Relaxed structures: Cd5SeTe4

In Cd5SeTe4, one Te atom in 12 (site 2 of 2) was replaced by S, Cl or I. All runs used one cell of 30 atoms, in which the atoms and the lattice relaxed.

Cd5SeTe4 (Cm), relaxed in r2SCAN:
{"group": "Cm", "cell": {"a": 7.917, "b": 22.903, "c": 4.578, "beta": 125.32}, "sites": [["Cd", "2a", 0.4746, 0.5, 0.9747], ["Cd", "4b", 0.0057, 0.4063, 0.0056], ["Cd", "4b", 0.0074, 0.2006, 0.0074], ["Se", "2a", 0.2515, 0.5, 0.2516], ["Te", "4b", 0.2483, 0.097, 0.2483], ["Te", "4b", 0.2506, 0.303, 0.2506]]}

Cd5SeTe4 (Cm), relaxed in PBEsol:
{"group": "Cm", "cell": {"a": 7.839, "b": 22.668, "c": 4.531, "beta": 125.3}, "sites": [["Cd", "2a", 0.475, 0.5, 0.975], ["Cd", "4b", 0.0055, 0.4062, 0.0055], ["Cd", "4b", 0.0073, 0.2006, 0.0073], ["Se", "2a", 0.2517, 0.5, 0.2517], ["Te", "4b", 0.2482, 0.0971, 0.2483], ["Te", "4b", 0.2506, 0.303, 0.2507]]}

S substituting for Te (site 2 of 2) in Cd5SeTe4 (Cm), 1 in 12, relaxed in r2SCAN:
30
Lattice="-4.546 0.0004 -6.418 -9.0918 -0.0002 6.4178 2.2729 11.3628 3.2084" pbc="T T T"
Cd -4.559 0.012 -6.287
Cd -6.798 2.15 -3.278
Te -9.08 2.215 -1.61
Te -4.547 2.23 -1.585
Te -4.505 6.887 -1.627
Se -4.547 11.344 -1.607
Cd -9.098 4.559 -0.035
Cd -4.571 4.592 -0.011
Cd -4.567 9.204 -0.007
Cd -9.099 0.009 0.157
Te -11.382 4.524 1.613
Te -2.231 4.508 1.552
Te -2.234 9.134 1.568
Te -6.848 4.517 1.654
Te -6.848 9.119 1.66
Cd -11.374 2.107 3.144
Cd -6.827 2.12 3.167
Cd -2.283 6.807 3.164
Cd -11.181 6.807 3.291
Cd -6.993 6.809 3.305
Cd -2.25 11.351 3.341
Te -9.1 2.277 4.831
S -9.09 6.876 4.808
Te -4.588 6.885 4.802
Se -9.101 11.286 4.806
Se -4.534 11.355 4.784
Cd -9.064 4.754 6.271
Cd -9.07 9.025 6.27
Cd -4.549 9.235 6.388
Te -6.831 9.108 8.035

S substituting for Te (site 2 of 2) in Cd5SeTe4 (Cm), 1 in 12, relaxed in PBEsol:
30
Lattice="-4.5005 0.0004 -6.3557 -8.9995 -0.0002 6.3547 2.2501 11.2482 3.1773" pbc="T T T"
Cd -4.513 0.013 -6.229
Cd -6.728 2.129 -3.244
Te -8.988 2.196 -1.596
Te -4.501 2.211 -1.568
Te -4.46 6.818 -1.614
Se -4.5 11.229 -1.591
Cd -9.007 4.515 -0.034
Cd -4.526 4.549 -0.01
Cd -4.521 9.108 -0.006
Cd -9.009 0.01 0.151
Te -2.207 4.46 1.536
Te -11.268 4.478 1.598
Te -6.779 4.47 1.638
Te -6.778 9.025 1.644
Te -2.211 9.041 1.553
Cd -11.259 2.087 3.114
Cd -6.759 2.098 3.136
Cd -2.26 6.736 3.133
Cd -11.066 6.738 3.259
Cd -6.922 6.739 3.273
Cd -2.226 11.237 3.307
Se -4.488 11.24 4.734
Te -9.008 2.258 4.785
S -8.997 6.807 4.761
Te -4.541 6.817 4.755
Se -9.009 11.172 4.759
Cd -8.972 4.708 6.208
Cd -8.978 8.932 6.21
Cd -4.503 9.141 6.326
Te -6.762 9.014 7.957

Cl substituting for Te (site 2 of 2) in Cd5SeTe4 (Cm), 1 in 12, relaxed in r2SCAN:
30
Lattice="-4.5763 -0.0025 -6.4678 -9.1553 0.0021 6.4698 2.2885 11.4806 3.2382" pbc="T T T"
Cd -4.601 0.021 -6.308
Cd -6.847 2.173 -3.307
Te -9.135 2.225 -1.624
Te -4.581 2.23 -1.606
Te -4.555 6.953 -1.569
Cd -9.146 4.582 -0.073
Cd -4.606 4.583 -0.023
Cd -4.608 9.343 -0.005
Cd -9.142 0.028 0.184
Se -6.848 0 1.594
Te -6.902 4.523 1.649
Te -11.424 4.558 1.616
Te -2.276 4.572 1.593
Te -2.279 9.217 1.613
Te -6.906 9.257 1.672
Cd -11.472 2.136 3.164
Cd -6.856 2.125 3.201
Cd -11.458 6.882 3.211
Cd -6.852 6.879 3.171
Cd -2.278 6.883 3.224
Cd -2.269 11.465 3.385
Te -9.169 2.257 4.836
Cl -9.149 6.91 4.848
Se -9.161 11.45 4.826
Te -4.606 6.956 4.866
Se -0.005 11.478 4.855
Cd -9.139 4.593 6.422
Cd -4.573 9.347 6.412
Cd -9.137 9.351 6.452
Te -6.842 9.234 8.113

Cl substituting for Te (site 2 of 2) in Cd5SeTe4 (Cm), 1 in 12, relaxed in PBEsol:
30
Lattice="-4.5291 -0.0026 -6.4044 -9.0588 0.0022 6.4048 2.2649 11.3574 3.2067" pbc="T T T"
Cd -4.554 0.022 -6.252
Cd -6.774 2.152 -3.275
Te -9.038 2.203 -1.611
Te -4.534 2.21 -1.589
Te -4.509 6.879 -1.553
Cd -9.05 4.535 -0.072
Cd -4.56 4.537 -0.019
Cd -4.561 9.239 -0.003
Cd -9.045 0.029 0.177
Se -6.774 0.001 1.573
Te -11.302 4.503 1.601
Te -6.832 4.471 1.634
Te -2.254 4.522 1.577
Te -2.258 9.116 1.598
Te -6.835 9.158 1.655
Cd -11.352 2.111 3.133
Cd -6.788 6.804 3.147
Cd -6.784 2.102 3.17
Cd -11.334 6.805 3.18
Cd -2.253 6.807 3.192
Cd -2.242 11.342 3.345
Te -9.073 2.236 4.786
Cl -9.05 6.842 4.8
Te -4.555 6.883 4.817
Se -9.066 11.324 4.775
Se -0.005 11.354 4.807
Cd -4.524 9.246 6.349
Cd -9.041 4.552 6.356
Cd -9.041 9.242 6.387
Te -6.769 9.136 8.032

I substituting for Te (site 2 of 2) in Cd5SeTe4 (Cm), 1 in 12, relaxed in r2SCAN:
30
Lattice="-4.5998 -0.0018 -6.4993 -9.2251 0.0015 6.5174 2.3001 11.5472 3.2526" pbc="T T T"
Cd -4.62 0.007 -6.298
Cd -2.507 6.921 -3.409
Cd -6.915 2.168 -3.289
Te -9.205 2.225 -1.607
Te -4.611 2.226 -1.619
Te -4.614 6.99 -1.568
Cd -9.199 4.605 -0.084
Cd -4.619 4.581 -0.052
Cd -4.624 9.421 -0.029
Cd -0.01 4.422 0.069
Cd -0.006 9.588 0.103
Cd -9.197 0.018 0.214
Cd -4.61 0.003 0.186
Se -11.522 0.016 1.619
Se -6.902 0.01 1.629
Se -2.313 0.012 1.624
Te -6.926 4.526 1.62
Te -11.483 4.553 1.629
Te -2.328 4.576 1.64
Te -6.929 9.341 1.649
Te -2.326 9.296 1.658
Cd -6.725 6.922 3.049
Cd -11.549 2.164 3.224
Cd -6.897 2.151 3.229
Cd -2.292 6.927 3.234
Te -9.225 2.208 4.87
I -9.214 6.971 4.89
Te -4.608 6.993 4.893
Cd -4.605 9.399 6.438
Te -6.885 9.32 8.161

I substituting for Te (site 2 of 2) in Cd5SeTe4 (Cm), 1 in 12, relaxed in PBEsol:
30
Lattice="-4.5641 -0.0022 -6.4476 -9.0869 0.0019 6.4183 2.2824 11.4392 3.2275" pbc="T T T"
Cd -4.578 0.008 -6.26
Cd -2.465 6.853 -3.368
Cd -6.831 2.151 -3.283
Te -9.1 2.205 -1.619
Te -4.567 2.208 -1.613
Te -4.57 6.926 -1.561
Cd -4.557 4.543 -0.066
Cd -9.079 4.565 -0.115
Cd -4.561 9.329 -0.045
Cd -0.004 4.399 0.059
Cd -0.002 9.477 0.09
Cd -9.071 0.018 0.168
Cd -4.54 0.001 0.155
Se -11.374 0.014 1.56
Se -6.811 0.01 1.587
Se -2.282 0.012 1.599
Te -11.337 4.506 1.579
Te -6.843 4.482 1.586
Te -2.302 4.533 1.619
Te -2.301 9.207 1.636
Te -6.845 9.253 1.614
Cd -6.636 6.856 3.003
Cd -11.39 2.142 3.153
Cd -6.793 2.133 3.171
Cd -2.245 6.86 3.19
Te -9.098 2.19 4.791
I -9.088 6.91 4.816
Te -4.539 6.93 4.831
Cd -4.52 9.309 6.355
Te -6.775 9.233 8.056
